Trigonal CuCdZn5Se7 from first principles

This crystal was derived from MgCdZn5O7 (R3m; itself made from ZnO by substitution) by replacing O by Se, then replacing Mg by Cu.

Our DFT code relaxed the cell in r2SCAN, with our DFT code's soft PAW datasets, plane waves to 500 eV, Gaussian smearing of 0.1 eV. That geometry also served for the hybrid HSE06 (our DFT code). A copy was also relaxed with PBEsol (our DFT code) and the machine-learned potential PET-OMat-S.

Computing times, on virtual CPUs of a shared AMD EPYC server
Method | k-points | One run
r2SCAN (our DFT code) | 8×8×8 | 3.5 min on 4 CPUs
r2SCAN (VASP) | 8×8×8 | not given
PBEsol (our DFT code) | 8×8×8 | 3.1 min on 2 CPUs
TASK (VASP) | 8×8×8 | not given
HSE06 (our DFT code) | 8×8×8 | 4.4 min on 16 CPUs
PET-OMat-S | n/a | under 1 s on 1 CPU
One run is the wall time to compute the 14-atom cell from scratch, at fixed geometry with those k-points, plus any analysis of its bands, orbitals and charges, which differs between methods.

HSE06 tends to make a metal's bands too wide and its moments too large, so a GGA is often nearer to measurement. The density of states is a broadened average over interpolated bands, and can be 20% or more from the value at the Fermi level itself.

The crystal is trigonal (R3m). Its primitive cell in extended XYZ format, in Å:
14
Lattice="2.0059 3.4743 0 -2.0059 3.4743 0 0 -2.3162 23.2339" pbc="T T T"
Se 0 0 22.422
Se 0 2.316 19.155
Se 0 4.632 15.889
Se 0 0 12.619
Se 0 2.316 8.803
Se 0 4.632 5.717
Se 0 0 2.452
Cu 0 2.316 6.393
Zn 0 0 0.008
Zn 0 0 19.973
Zn 0 2.316 16.704
Zn 0 4.632 13.436
Zn 0 4.632 3.283
Cd 0 0 9.975

Method | Formation energy (eV/atom) | Volume per atom (Å³) | Bulk modulus (GPa) | Density of states within 0.4 eV of E_F (states/eV per atom)
r2SCAN | −0.713 | 23.13 | n/a | 0.23
HSE06 | n/a | n/a | n/a | 0.18
PBEsol | −0.550 | 22.67 | n/a | 0.23
PET-OMat-S | −0.595 | 24.04 | 54 | n/a

It has no band gap in r2SCAN, and the states at the Fermi level are mainly Se p and Cu d. It has none in HSE06 either.

At 0 K, PET-OMat-S finds no imaginary vibration in a supercell of 56 atoms.